Relaxed structures: LaCoAl

Films of LaCoAl with (010) faces were cut to different thicknesses. Each has the bulk's composition, and bare surfaces. Indices refer to the conventional cell of the ordered crystal (C2/m). The in-plane lattice was held at the bulk's, and all atoms relaxed.

LaCoAl (C2/m), relaxed in r2SCAN (VASP):
{"group": "C2/m", "cell": {"a": 11.387, "b": 4.482, "c": 4.939, "beta": 106.15}, "sites": [["Al", "4i", 0.0965, 0.5, 0.8363], ["Co", "4i", 0.1905, 0, 0.8719], ["La", "4i", 0.1281, 0, 0.3307]]}

LaCoAl (C2/m), relaxed in PBEsol (VASP):
{"group": "C2/m", "cell": {"a": 11.243, "b": 4.429, "c": 4.884, "beta": 106.62}, "sites": [["Al", "4i", 0.091, 0.5, 0.8205], ["Co", "4i", 0.1928, 0, 0.8735], ["La", "4i", 0.1293, 0, 0.3292]]}

The (010) surface of LaCoAl (C2/m), 4.4 Å film, relaxed in r2SCAN (VASP):
12
Lattice="11.081 -0.0406 0 -0.7716 4.8782 0 0 0 15.213" pbc="T T F"
La 7.982 1.522 5.959
La 2.328 3.316 5.959
Co 2.422 0.371 6.84
Co 7.887 4.467 6.84
Al 4.771 1.143 7.258
Al 5.539 3.695 7.258
Al 0.384 1.276 7.955
Al 9.925 3.561 7.955
Co 2.733 2.048 8.373
Co 7.577 2.789 8.373
La 8.254 0.856 9.254
La 2.055 3.981 9.254

The (010) surface of LaCoAl (C2/m), 4.4 Å film, relaxed in PBEsol (VASP):
12
Lattice="10.9027 -0.007 0 -0.7446 4.8273 0 0 0 15.213" pbc="T T F"
La 7.856 1.608 5.986
La 2.302 3.212 5.986
Co 2.364 0.36 6.828
Co 7.794 4.46 6.828
Al 4.711 1.139 7.255
Al 5.447 3.681 7.255
Al 0.368 1.271 7.958
Al 9.79 3.549 7.958
Co 2.715 2.05 8.385
Co 7.443 2.77 8.385
La 8.126 0.795 9.226
La 2.032 4.025 9.226

The (010) surface of LaCoAl (C2/m), 6.6 Å film, relaxed in r2SCAN (VASP):
18
Lattice="11.081 -0.0406 0 -0.7716 4.8782 0 0 0 17.426" pbc="T T F"
La 6.825 1.449 6.276
La 3.485 3.389 6.276
Al 0.811 1.167 6.555
Al 9.499 3.67 6.555
Co 3.236 1.139 6.688
Co 7.073 3.698 6.688
La 9.466 0.969 8.713
Al 4.506 1.117 8.713
Co 1.97 1.704 8.713
Co 8.339 3.133 8.713
Al 5.803 3.72 8.713
La 0.844 3.869 8.713
Co 3.236 1.139 10.738
Co 7.073 3.698 10.738
Al 0.811 1.167 10.871
Al 9.499 3.67 10.871
La 6.825 1.449 11.15
La 3.485 3.389 11.15

The (010) surface of LaCoAl (C2/m), 6.6 Å film, relaxed in PBEsol (VASP):
18
Lattice="10.9027 -0.007 0 -0.7446 4.8273 0 0 0 17.426" pbc="T T F"
La 6.722 1.43 6.32
La 3.436 3.39 6.32
Al 0.764 1.221 6.579
Al 9.394 3.599 6.579
Co 3.217 1.085 6.696
Co 6.941 3.735 6.696
La 9.309 0.945 8.713
Al 4.463 1.101 8.713
Co 1.971 1.74 8.713
Co 8.187 3.08 8.713
Al 5.695 3.719 8.713
La 0.849 3.876 8.713
Co 3.217 1.085 10.73
Co 6.941 3.735 10.73
Al 0.764 1.221 10.847
Al 9.394 3.599 10.847
La 6.722 1.43 11.106
La 3.436 3.39 11.106

The (010) surface of LaCoAl (C2/m), 8.9 Å film, relaxed in r2SCAN (VASP):
24
Lattice="11.081 -0.0406 0 -0.7716 4.8782 0 0 0 19.6389" pbc="T T F"
La 6.765 1.37 6.295
La 3.544 3.467 6.295
Al 1.059 0.933 6.436
Al 9.251 3.904 6.436
Co 3.429 0.784 6.647
Co 6.881 4.054 6.647
La 9.459 1.056 8.632
La 0.85 3.782 8.632
Co 1.871 1.544 8.695
Co 8.438 3.294 8.695
Al 4.316 1.246 8.754
Al 5.994 3.591 8.754
Co 3.284 0.875 10.944
Al 0.839 1.173 10.885
Al 9.47 3.665 10.885
Co 7.026 3.963 10.944
La 6.777 1.322 11.007
La 3.533 3.515 11.007
Co 1.726 1.635 12.992
Co 8.583 3.202 12.992
Al 4.096 1.485 13.203
Al 6.213 3.352 13.203
La 9.47 1.008 13.344
La 0.839 3.83 13.344

The (010) surface of LaCoAl (C2/m), 8.9 Å film, relaxed in PBEsol (VASP):
24
Lattice="10.9027 -0.007 0 -0.7446 4.8273 0 0 0 19.6389" pbc="T T F"
La 6.641 1.403 6.357
La 3.517 3.417 6.357
Al 0.967 1.04 6.475
Al 9.191 3.78 6.475
Co 3.362 0.896 6.675
Co 6.797 3.924 6.675
La 9.292 1.02 8.634
La 0.866 3.8 8.634
Co 1.888 1.564 8.718
Co 8.27 3.256 8.718
Al 4.343 1.165 8.778
Al 5.815 3.655 8.778
Co 3.191 0.846 10.921
Al 0.736 1.245 10.861
Al 9.422 3.575 10.861
Co 6.967 3.975 10.921
La 6.689 1.383 11.005
La 3.469 3.437 11.005
Co 1.718 1.514 12.964
Co 8.441 3.306 12.964
Al 4.112 1.37 13.164
Al 6.046 3.45 13.164
La 9.34 1 13.282
La 0.818 3.82 13.282
